Crystal record: VWZr2Ta2C6 (Amm2)

VWZr2Ta2C6 was modelled from VZrTaC3 (I4mm; itself made from TaC by substitution) by replacing 50% of the V by W in an ordered pattern.

Method
r2SCAN: meta-GGA DFT (our DFT code), gave the structure
PBEsol: plane-wave DFT (our DFT code), relaxed for itself
PET-MAD-S 1.6: machine-learned potential, relaxed for itself

Computing times, on virtual CPUs of a shared Intel Xeon (Granite Rapids) server
Method | k-points | One run
r2SCAN (our DFT code) | 7×7×7 | 3.1 min on 1 CPU
r2SCAN (VASP) | 7×7×7 | not given
PBEsol (our DFT code) | 7×7×7 | 1.8 min on 1 CPU
r2SCAN+SOC (our DFT code) | 7×7×7 | 9 min on 2 CPUs
PET-MAD-S 1.6 | n/a | under 1 s on 1 CPU
One run is the wall time to compute the 12-atom cell from scratch, at fixed geometry with those k-points, plus any analysis of its bands, orbitals and charges, which differs between methods.

The density of states is a broadened average over interpolated bands, and can be 20% or more from the value at the Fermi level itself. The formation energy's elemental references include diamond-cubic C.

Structure
{"space_group": "Amm2 (No. 38)", "abc_angstrom": [4.489, 4.488, 13.408], "angles": [90, 90, 90], "sites": [["C", "2b", 0.5, 0, 0.6627], ["C", "2a", 0, 0, 0.1598], ["C", "2a", 0, 0, 0.8348], ["C", "2b", 0.5, 0, 0.3337], ["C", "2a", 0, 0, 0.5035], ["C", "2b", 0.5, 0, 0.0037], ["W", "2b", 0.5, 0, 0.4996], ["V", "2a", 0, 0, 0.0002], ["Zr", "2b", 0.5, 0, 0.8363], ["Zr", "2a", 0, 0, 0.3364], ["Ta", "2a", 0, 0, 0.6641], ["Ta", "2b", 0.5, 0, 0.1651]]}

Properties
Property | r2SCAN | PBEsol | PET-MAD-S 1.6
Formation energy (eV/atom) | −0.614 | −0.554 | −0.625
Volume per atom (Å³) | 11.25 | 11.03 | 11.26
Density of states within 0.4 eV of E_F (states/eV per atom) | 0.43 | 0.43 | n/a

It has no band gap in r2SCAN.

Stability
At 0 K, PET-MAD-S 1.6 finds it unstable, with imaginary vibration at the zone centre (down to 67i cm⁻¹). Its r2SCAN energy of mixing from VZrTaC3 and WZrTaC3 in the I4mm structure is −12 meV/atom.